Relaxed structures: Pd2AuIn

In Pd2AuIn, every Pd atom was replaced by Ni, Cu or Ag. Each began in the structure of Pd2AuIn, and the atoms and the lattice relaxed within its symmetry.

Pd2AuIn (P4/mmm), relaxed in rev-vdW-DF2 (VASP):
{"group": "P4/mmm", "cell": {"a": 4.148, "c": 3.885}, "sites": [["Au", "1a", 0, 0, 0], ["In", "1c", 0.5, 0.5, 0], ["Pd", "2e", 0, 0.5, 0.5]]}

Pd2AuIn (P4/mmm), relaxed in optPBE-vdW (VASP):
{"group": "P4/mmm", "cell": {"a": 4.201, "c": 3.931}, "sites": [["Au", "1a", 0, 0, 0], ["In", "1c", 0.5, 0.5, 0], ["Pd", "2e", 0, 0.5, 0.5]]}

Pd2AuIn (P4/mmm), relaxed in LAK (VASP):
{"group": "P4/mmm", "cell": {"a": 4.253, "c": 3.987}, "sites": [["Au", "1a", 0, 0, 0], ["In", "1c", 0.5, 0.5, 0], ["Pd", "2e", 0, 0.5, 0.5]]}

Pd2AuIn (P4/mmm), relaxed in AM05 (SIESTA):
{"group": "P4/mmm", "cell": {"a": 4.11, "c": 3.855}, "sites": [["Au", "1a", 0, 0, 0], ["In", "1c", 0.5, 0.5, 0], ["Pd", "2e", 0, 0.5, 0.5]]}

Ni2AuIn (P4/mmm), relaxed in rev-vdW-DF2 (VASP):
{"group": "P4/mmm", "cell": {"a": 4.021, "c": 3.601}, "sites": [["Au", "1a", 0, 0, 0], ["In", "1c", 0.5, 0.5, 0], ["Ni", "2e", 0, 0.5, 0.5]]}

Ni2AuIn (P4/mmm), relaxed in optPBE-vdW (VASP):
{"group": "P4/mmm", "cell": {"a": 4.069, "c": 3.643}, "sites": [["Au", "1a", 0, 0, 0], ["In", "1c", 0.5, 0.5, 0], ["Ni", "2e", 0, 0.5, 0.5]]}

Ni2AuIn (P4/mmm), relaxed in LAK (VASP):
{"group": "P4/mmm", "cell": {"a": 4.08, "c": 3.669}, "sites": [["Au", "1a", 0, 0, 0], ["In", "1c", 0.5, 0.5, 0], ["Ni", "2e", 0, 0.5, 0.5]]}

Cu2AuIn (P4/mmm), unstable to distortion according to a learned potential, relaxed in rev-vdW-DF2 (VASP):
{"group": "P4/mmm", "cell": {"a": 4.152, "c": 3.607}, "sites": [["Au", "1a", 0, 0, 0], ["Cu", "2e", 0, 0.5, 0.5], ["In", "1c", 0.5, 0.5, 0]]}

Cu2AuIn (P4/mmm), unstable to distortion according to a learned potential, relaxed in optPBE-vdW (VASP):
{"group": "P4/mmm", "cell": {"a": 4.187, "c": 3.693}, "sites": [["Au", "1a", 0, 0, 0], ["Cu", "2e", 0, 0.5, 0.5], ["In", "1c", 0.5, 0.5, 0]]}

Cu2AuIn (P4/mmm), unstable to distortion according to a learned potential, relaxed in LAK (VASP):
{"group": "P4/mmm", "cell": {"a": 4.206, "c": 3.719}, "sites": [["Au", "1a", 0, 0, 0], ["Cu", "2e", 0, 0.5, 0.5], ["In", "1c", 0.5, 0.5, 0]]}

Cu2AuIn (P4/mmm), unstable to distortion according to a learned potential, relaxed in HSE06 (our DFT code):
{"group": "P4/mmm", "cell": {"a": 4.172, "c": 3.6}, "sites": [["Au", "1a", 0, 0, 0], ["Cu", "2e", 0, 0.5, 0.5], ["In", "1c", 0.5, 0.5, 0]]}

Cu2AuIn (P4/mmm), unstable to distortion according to a learned potential, relaxed in AM05 (SIESTA):
{"group": "P4/mmm", "cell": {"a": 4.096, "c": 3.588}, "sites": [["Au", "1a", 0, 0, 0], ["Cu", "2e", 0, 0.5, 0.5], ["In", "1c", 0.5, 0.5, 0]]}

Ag2AuIn (P4/mmm), relaxed in rev-vdW-DF2 (VASP):
{"group": "P4/mmm", "cell": {"a": 4.128, "c": 4.318}, "sites": [["Ag", "2e", 0, 0.5, 0.5], ["Au", "1a", 0, 0, 0], ["In", "1c", 0.5, 0.5, 0]]}

Ag2AuIn (P4/mmm), relaxed in optPBE-vdW (VASP):
{"group": "P4/mmm", "cell": {"a": 4.186, "c": 4.402}, "sites": [["Ag", "2e", 0, 0.5, 0.5], ["Au", "1a", 0, 0, 0], ["In", "1c", 0.5, 0.5, 0]]}

Ag2AuIn (P4/mmm), relaxed in LAK (VASP):
{"group": "P4/mmm", "cell": {"a": 4.221, "c": 4.574}, "sites": [["Ag", "2e", 0, 0.5, 0.5], ["Au", "1a", 0, 0, 0], ["In", "1c", 0.5, 0.5, 0]]}

Ag2AuIn (P4/mmm), relaxed in AM05 (SIESTA):
{"group": "P4/mmm", "cell": {"a": 4.074, "c": 4.275}, "sites": [["Ag", "2e", 0, 0.5, 0.5], ["Au", "1a", 0, 0, 0], ["In", "1c", 0.5, 0.5, 0]]}

Ni2AuIn (P4/mmm), held on the lattice of Pd2AuIn, spin-polarized, relaxed in rev-vdW-DF2 (VASP):
{"group": "P4/mmm", "cell": {"a": 4.147, "c": 3.885}, "sites": [["Au", "1a", 0, 0, 0], ["In", "1c", 0.5, 0.5, 0], ["Ni", "2e", 0, 0.5, 0.5]]}

Ni2AuIn (P4/mmm), held on the lattice of Pd2AuIn, spin-polarized, relaxed in optPBE-vdW (VASP):
{"group": "P4/mmm", "cell": {"a": 4.201, "c": 3.931}, "sites": [["Au", "1a", 0, 0, 0], ["In", "1c", 0.5, 0.5, 0], ["Ni", "2e", 0, 0.5, 0.5]]}

Ni2AuIn (P4/mmm), held on the lattice of Pd2AuIn, spin-polarized, relaxed in LAK (VASP) (doubtful):
{"group": "P4/mmm", "cell": {"a": 4.253, "c": 3.987}, "sites": [["Au", "1a", 0, 0, 0], ["In", "1c", 0.5, 0.5, 0], ["Ni", "2e", 0, 0.5, 0.5]]}

Ni2AuIn (P4/mmm), held on the lattice of Pd2AuIn, spin-polarized, relaxed in AM05 (SIESTA):
{"group": "P4/mmm", "cell": {"a": 4.11, "c": 3.855}, "sites": [["Au", "1a", 0, 0, 0], ["In", "1c", 0.5, 0.5, 0], ["Ni", "2e", 0, 0.5, 0.5]]}
